Relaxed structures: AlSb

Films of AlSb with (11-20) faces were cut to different thicknesses. Each has the bulk's composition, and bare surfaces. The in-plane lattice was held at the bulk's, and all atoms relaxed.

The (11-20) surface of AlSb (P63mc), 6.5 Å film, relaxed in PBEsol (VASP):
12
Lattice="7.161 0 0 0 7.5326 0 0 0 17.3511" pbc="T T F"
Sb 6.23 1.416 6.256
Sb 2.649 6.117 6.256
Al 3.763 0.847 7.013
Al 0.182 6.686 7.013
Al 6.997 2.336 8.676
Sb 2.559 2.58 8.676
Sb 6.139 4.953 8.676
Al 3.417 5.197 8.676
Al 3.763 0.847 10.338
Al 0.182 6.686 10.338
Sb 6.23 1.416 11.095
Sb 2.649 6.117 11.095

The (11-20) surface of AlSb (P63mc), 8.7 Å film, relaxed in PBEsol (VASP):
16
Lattice="7.161 0 0 0 7.5326 0 0 0 19.5267" pbc="T T F"
Sb 6.242 1.374 6.245
Sb 2.661 6.158 6.245
Al 3.814 0.82 7.118
Al 0.233 6.712 7.118
Al 7.049 2.422 8.57
Al 3.469 5.111 8.57
Sb 2.589 2.556 8.71
Sb 6.17 4.976 8.71
Sb 6.17 1.21 10.817
Sb 2.589 6.323 10.817
Al 3.469 1.344 10.957
Al 7.049 6.188 10.956
Al 0.233 2.946 12.409
Al 3.814 4.587 12.409
Sb 2.661 2.392 13.282
Sb 6.242 5.141 13.282

The (11-20) surface of AlSb (P63mc), 10.9 Å film, relaxed in PBEsol (VASP):
20
Lattice="7.161 0 0 0 7.5326 0 0 0 21.7023" pbc="T T F"
Sb 6.264 1.39 6.272
Sb 2.684 6.143 6.272
Al 3.834 0.815 7.107
Al 0.253 6.718 7.107
Al 7.071 2.424 8.603
Al 3.491 5.109 8.603
Sb 2.604 2.565 8.669
Sb 6.184 4.968 8.669
Al 3.497 1.283 10.851
Sb 6.192 1.251 10.851
Sb 2.611 6.281 10.851
Al 7.078 6.25 10.851
Sb 2.604 2.565 13.033
Sb 6.184 4.968 13.033
Al 7.071 2.424 13.099
Al 3.491 5.109 13.099
Al 3.834 0.815 14.595
Al 0.253 6.718 14.595
Sb 6.264 1.39 15.43
Sb 2.684 6.143 15.43

The (11-20) surface of AlSb (P63mc), 13.1 Å film, relaxed in PBEsol (VASP):
24
Lattice="7.161 0 0 0 7.5326 0 0 0 23.8779" pbc="T T F"
Sb 6.271 1.383 6.261
Sb 2.69 6.149 6.261
Al 3.841 0.818 7.11
Al 0.261 6.715 7.109
Al 7.088 2.434 8.579
Al 3.507 5.098 8.579
Sb 2.619 2.558 8.693
Sb 6.199 4.974 8.693
Sb 6.205 1.247 10.815
Sb 2.624 6.285 10.815
Al 3.518 1.276 10.877
Al 7.099 6.257 10.877
Al 7.099 2.49 13.001
Al 3.518 5.042 13.001
Sb 2.624 2.519 13.063
Sb 6.205 5.014 13.062
Sb 6.199 1.208 15.185
Sb 2.619 6.325 15.185
Al 3.507 1.332 15.299
Al 7.088 6.201 15.298
Al 0.261 2.948 16.768
Al 3.841 4.584 16.768
Sb 2.69 2.383 17.617
Sb 6.271 5.149 17.617
